Relaxed structures: Ba2NaOsO6

In Ba2NaOsO6, every Os atom was replaced by Ru or Re. Each began in the structure of Ba2NaOsO6, and the atoms and the lattice relaxed within its symmetry.

Ba2NaOsO6 (Fm-3m), spin-polarized, relaxed in PBEsol (our DFT code) (doubtful):
{"group": "Fm-3m", "cell": {"a": 8.221}, "sites": [["Ba", "8c", 0.25, 0.25, 0.25], ["Na", "4b", 0, 0, 0.5], ["O", "24e", 0, 0, 0.2284], ["Os", "4a", 0, 0, 0]]}

Ba2NaOsO6 (Fm-3m), spin-polarized, relaxed in r2SCAN (our DFT code):
{"group": "Fm-3m", "cell": {"a": 8.278}, "sites": [["Ba", "8c", 0.25, 0.25, 0.25], ["Na", "4b", 0, 0, 0.5], ["O", "24e", 0, 0, 0.2272], ["Os", "4a", 0, 0, 0]]}

Ba2NaReO6 (Fm-3m), relaxed in PBE (VASP):
{"group": "Fm-3m", "cell": {"a": 8.388}, "sites": [["Ba", "8c", 0.25, 0.25, 0.25], ["Na", "4b", 0, 0, 0.5], ["O", "24e", 0, 0, 0.2267], ["Re", "4a", 0, 0, 0]]}

Ba2NaReO6 (Fm-3m), relaxed in PBEsol (our DFT code):
{"group": "Fm-3m", "cell": {"a": 8.246}, "sites": [["Ba", "8c", 0.25, 0.25, 0.25], ["Na", "4b", 0, 0, 0.5], ["O", "24e", 0, 0, 0.2274], ["Re", "4a", 0, 0, 0]]}

Ba2NaReO6 (Fm-3m), relaxed in r2SCAN (our DFT code):
{"group": "Fm-3m", "cell": {"a": 8.297}, "sites": [["Ba", "8c", 0.25, 0.25, 0.25], ["Na", "4b", 0, 0, 0.5], ["O", "24e", 0, 0, 0.226], ["Re", "4a", 0, 0, 0]]}
